Relaxed structures: YZnIn

A uniaxial stress strained YZnIn along [010]. Positive strain is tensile. Indices refer to the conventional cell of the ordered crystal (Imma). On the cubic axes of the simpler crystal in which Zn and In aren't told apart, [010] is of the type <110>. The atoms and the rest of the lattice relaxed, so that the only stress is the imposed one.

YZnIn (Imma), relaxed in PBE (Quantum ESPRESSO):
{"group": "Imma", "cell": {"a": 5.587, "b": 5.963, "c": 8.065}, "sites": [["In", "4b", 0, 0, 0.5], ["Y", "4e", 0, 0.25, 0.1222], ["Zn", "4d", 0.25, 0.25, 0.75]]}

YZnIn (Imma), -3% uniaxial strain along [010], relaxed in PBE (Quantum ESPRESSO):
{"group": "Imma", "cell": {"a": 5.638, "b": 5.784, "c": 8.122}, "sites": [["In", "4b", 0, 0, 0.5], ["Y", "4e", 0, 0.25, 0.8764], ["Zn", "4c", 0.25, 0.25, 0.25]]}

YZnIn (Imma), -1.5% uniaxial strain along [010], relaxed in PBE (Quantum ESPRESSO):
{"group": "Imma", "cell": {"a": 5.609, "b": 5.873, "c": 8.089}, "sites": [["In", "4b", 0, 0, 0.5], ["Y", "4e", 0, 0.25, 0.1229], ["Zn", "4d", 0.25, 0.25, 0.75]]}

YZnIn (Imma), +1.5% uniaxial strain along [010], relaxed in PBE (Quantum ESPRESSO):
{"group": "Imma", "cell": {"a": 5.566, "b": 6.052, "c": 8.041}, "sites": [["In", "4b", 0, 0, 0.5], ["Y", "4e", 0, 0.25, 0.1212], ["Zn", "4d", 0.25, 0.25, 0.75]]}

YZnIn (Imma), +3% uniaxial strain along [010], relaxed in PBE (Quantum ESPRESSO):
{"group": "Imma", "cell": {"a": 5.543, "b": 6.141, "c": 8.019}, "sites": [["In", "4b", 0, 0, 0.5], ["Y", "4e", 0, 0.25, 0.1202], ["Zn", "4d", 0.25, 0.25, 0.75]]}

YZnIn (Imma), +3% uniaxial strain along [010], other dimensions held, relaxed in PBE (Quantum ESPRESSO):
{"group": "Imma", "cell": {"a": 5.587, "b": 6.141, "c": 8.065}, "sites": [["In", "4b", 0, 0, 0.5], ["Y", "4e", 0, 0.25, 0.1201], ["Zn", "4d", 0.25, 0.25, 0.75]]}
